Relaxed structures: TiN

In TiN, every Ti atom was replaced by Zr or Hf. Each began in the structure of TiN, and the atoms and the lattice relaxed within its symmetry.

TiN (Fm-3m), relaxed in BLYP (Quantum ESPRESSO):
{"group": "Fm-3m", "cell": {"a": 4.298}, "sites": [["N", "4b", 0, 0, 0.5], ["Ti", "4a", 0, 0, 0]]}

TiN (Fm-3m), relaxed in revTPSS (VASP):
{"group": "Fm-3m", "cell": {"a": 4.242}, "sites": [["N", "4b", 0, 0, 0.5], ["Ti", "4a", 0, 0, 0]]}

ZrN (Fm-3m), relaxed in BLYP (Quantum ESPRESSO):
{"group": "Fm-3m", "cell": {"a": 4.652}, "sites": [["N", "4b", 0, 0, 0.5], ["Zr", "4a", 0, 0, 0]]}

ZrN (Fm-3m), relaxed in revTPSS (VASP):
{"group": "Fm-3m", "cell": {"a": 4.583}, "sites": [["N", "4b", 0, 0, 0.5], ["Zr", "4a", 0, 0, 0]]}

HfN (Fm-3m), relaxed in BLYP (Quantum ESPRESSO):
{"group": "Fm-3m", "cell": {"a": 4.591}, "sites": [["Hf", "4a", 0, 0, 0], ["N", "4b", 0, 0, 0.5]]}

HfN (Fm-3m), held on the lattice of TiN, relaxed in r2SCAN (VASP):
{"group": "Fm-3m", "cell": {"a": 4.24}, "sites": [["Hf", "4a", 0, 0, 0], ["N", "4b", 0, 0, 0.5]]}

HfN (Fm-3m), held on the lattice of TiN, relaxed in BLYP (Quantum ESPRESSO):
{"group": "Fm-3m", "cell": {"a": 4.298}, "sites": [["Hf", "4a", 0, 0, 0], ["N", "4b", 0, 0, 0.5]]}

HfN (Fm-3m), held on the lattice of TiN, relaxed in revTPSS (VASP):
{"group": "Fm-3m", "cell": {"a": 4.242}, "sites": [["Hf", "4a", 0, 0, 0], ["N", "4b", 0, 0, 0.5]]}
